Relaxed structures: In2Al3PAs4

Shear strain was applied to In2Al3PAs4 between [001] and [100]. The strain is the decrease of the right angle between them, in hundredths of a radian. Indices refer to the conventional cell of the ordered crystal (I-4m2). Only the atoms relaxed in the strained cells.

In2Al3PAs4 (I-4m2), relaxed in LDA (CP2K):
{"group": "I-4m2", "cell": {"a": 4.068, "c": 28.716}, "sites": [["Al", "2a", 0, 0, 0], ["Al", "4e", 0, 0, 0.2055], ["As", "4f", 0, 0.5, 0.0471], ["As", "4f", 0, 0.5, 0.6585], ["In", "4e", 0, 0, 0.3971], ["P", "2c", 0, 0.5, 0.25]]}

In2Al3PAs4 (I-4m2), +1.2% shear strain between [001] and [100], relaxed in r2SCAN (our DFT code):
{"group": "Cm", "cell": {"a": 29.281, "b": 4.101, "c": 4.101, "beta": 97.36}, "sites": [["Al", "2a", 0, 0, 0.9996], ["Al", "2a", 0.2055, 0, 0.2061], ["Al", "2a", 0.2945, 0.5, 0.793], ["As", "2a", 0.0471, 0.5, 0.048], ["As", "2a", 0.1585, 0, 0.6614], ["As", "2a", 0.3415, 0, 0.8417], ["As", "2a", 0.4529, 0.5, 0.4547], ["In", "2a", 0.1029, 0.5, 0.6006], ["In", "2a", 0.3971, 0, 0.3942], ["P", "2a", 0.25, 0.5, 0.2507]]}

In2Al3PAs4 (I-4m2), +1.2% shear strain between [001] and [100], relaxed in PBEsol (our DFT code):
{"group": "Cm", "cell": {"a": 29.148, "b": 4.097, "c": 4.097, "beta": 97.39}, "sites": [["Al", "2a", 0.2056, 0, 0.2073], ["Al", "2a", 0.2944, 0.5, 0.7939], ["Al", "2a", 0.5, 0.5, 0.0006], ["As", "2a", 0.0473, 0, 0.5454], ["As", "2a", 0.1585, 0.5, 0.1582], ["As", "2a", 0.3415, 0.5, 0.3386], ["As", "2a", 0.4527, 0, 0.9517], ["In", "2a", 0.1029, 0.5, 0.6059], ["In", "2a", 0.397, 0, 0.3993], ["P", "2a", 0.25, 0, 0.7493]]}

In2Al3PAs4 (I-4m2), +1.2% shear strain between [001] and [100], relaxed in LDA (CP2K):
{"group": "Cm", "cell": {"a": 28.955, "b": 4.068, "c": 4.068, "beta": 97.39}, "sites": [["Al", "2a", 0.2055, 0, 0.2071], ["Al", "2a", 0.2945, 0.5, 0.7939], ["Al", "2a", 0.5, 0.5, 0.0005], ["As", "2a", 0.0471, 0, 0.5453], ["As", "2a", 0.1585, 0.5, 0.1582], ["As", "2a", 0.3415, 0.5, 0.3385], ["As", "2a", 0.4529, 0, 0.9519], ["In", "2a", 0.1029, 0.5, 0.6058], ["In", "2a", 0.3971, 0, 0.3994], ["P", "2a", 0.25, 0, 0.7494]]}

In2Al3PAs4 (I-4m2), +2.4% shear strain between [001] and [100], relaxed in r2SCAN (our DFT code):
{"group": "Cm", "cell": {"a": 29.234, "b": 4.101, "c": 4.101, "beta": 96.69}, "sites": [["Al", "2a", 0, 0, 0.9992], ["Al", "2a", 0.2055, 0, 0.2067], ["Al", "2a", 0.2945, 0.5, 0.7915], ["As", "2a", 0.0471, 0.5, 0.0489], ["As", "2a", 0.1585, 0, 0.6643], ["As", "2a", 0.3414, 0, 0.8418], ["As", "2a", 0.4529, 0.5, 0.4566], ["In", "2a", 0.1029, 0.5, 0.5984], ["In", "2a", 0.3971, 0, 0.3912], ["P", "2a", 0.25, 0.5, 0.2514]]}

In2Al3PAs4 (I-4m2), +2.4% shear strain between [001] and [100], relaxed in PBEsol (our DFT code):
{"group": "Cm", "cell": {"a": 29.101, "b": 4.097, "c": 4.098, "beta": 96.72}, "sites": [["Al", "2a", 0.2056, 0, 0.2089], ["Al", "2a", 0.2944, 0.5, 0.7934], ["Al", "2a", 0.5, 0.5, 0.0011], ["As", "2a", 0.0473, 0, 0.5436], ["As", "2a", 0.1585, 0.5, 0.1578], ["As", "2a", 0.3415, 0.5, 0.3357], ["As", "2a", 0.4527, 0, 0.9507], ["In", "2a", 0.1029, 0.5, 0.6087], ["In", "2a", 0.397, 0, 0.4015], ["P", "2a", 0.25, 0, 0.7486]]}

In2Al3PAs4 (I-4m2), +2.4% shear strain between [001] and [100], relaxed in LDA (CP2K):
{"group": "Cm", "cell": {"a": 28.908, "b": 4.068, "c": 4.068, "beta": 96.71}, "sites": [["Al", "2a", 0.2054, 0, 0.2088], ["Al", "2a", 0.2945, 0.5, 0.7932], ["Al", "2a", 0.5, 0.5, 0.001], ["As", "2a", 0.0471, 0, 0.5435], ["As", "2a", 0.1585, 0.5, 0.1579], ["As", "2a", 0.3415, 0.5, 0.3355], ["As", "2a", 0.4529, 0, 0.951], ["In", "2a", 0.1029, 0.5, 0.6087], ["In", "2a", 0.3971, 0, 0.4017], ["P", "2a", 0.25, 0, 0.7487]]}

In2Al3PAs4 (I-4m2), +3.6% shear strain between [001] and [100], relaxed in r2SCAN (our DFT code):
{"group": "Cm", "cell": {"a": 29.188, "b": 4.101, "c": 4.102, "beta": 96.01}, "sites": [["Al", "2a", 0, 0, 0.9988], ["Al", "2a", 0.2055, 0, 0.2074], ["Al", "2a", 0.2946, 0.5, 0.79], ["As", "2a", 0.0471, 0.5, 0.0497], ["As", "2a", 0.1585, 0, 0.6673], ["As", "2a", 0.3414, 0, 0.842], ["As", "2a", 0.4529, 0.5, 0.4585], ["In", "2a", 0.1029, 0.5, 0.596], ["In", "2a", 0.3972, 0, 0.3882], ["P", "2a", 0.25, 0.5, 0.2521]]}

In2Al3PAs4 (I-4m2), +3.6% shear strain between [001] and [100], relaxed in PBEsol (our DFT code):
{"group": "Cm", "cell": {"a": 29.055, "b": 4.097, "c": 4.098, "beta": 96.04}, "sites": [["Al", "2a", 0.2056, 0, 0.2106], ["Al", "2a", 0.2944, 0.5, 0.7927], ["Al", "2a", 0.5, 0.5, 0.0015], ["As", "2a", 0.0473, 0, 0.5417], ["As", "2a", 0.1585, 0.5, 0.1575], ["As", "2a", 0.3415, 0.5, 0.3327], ["As", "2a", 0.4528, 0, 0.9498], ["In", "2a", 0.1029, 0.5, 0.6117], ["In", "2a", 0.397, 0, 0.4038], ["P", "2a", 0.25, 0, 0.748]]}

In2Al3PAs4 (I-4m2), +3.6% shear strain between [001] and [100], relaxed in LDA (CP2K):
{"group": "Cm", "cell": {"a": 28.863, "b": 4.068, "c": 4.069, "beta": 96.04}, "sites": [["Al", "2a", 0.2054, 0, 0.2104], ["Al", "2a", 0.2945, 0.5, 0.7924], ["Al", "2a", 0.5, 0.5, 0.0015], ["As", "2a", 0.0471, 0, 0.5418], ["As", "2a", 0.1585, 0.5, 0.1576], ["As", "2a", 0.3415, 0.5, 0.3325], ["As", "2a", 0.4529, 0, 0.95], ["In", "2a", 0.1029, 0.5, 0.6116], ["In", "2a", 0.3971, 0, 0.404], ["P", "2a", 0.25, 0, 0.7481]]}
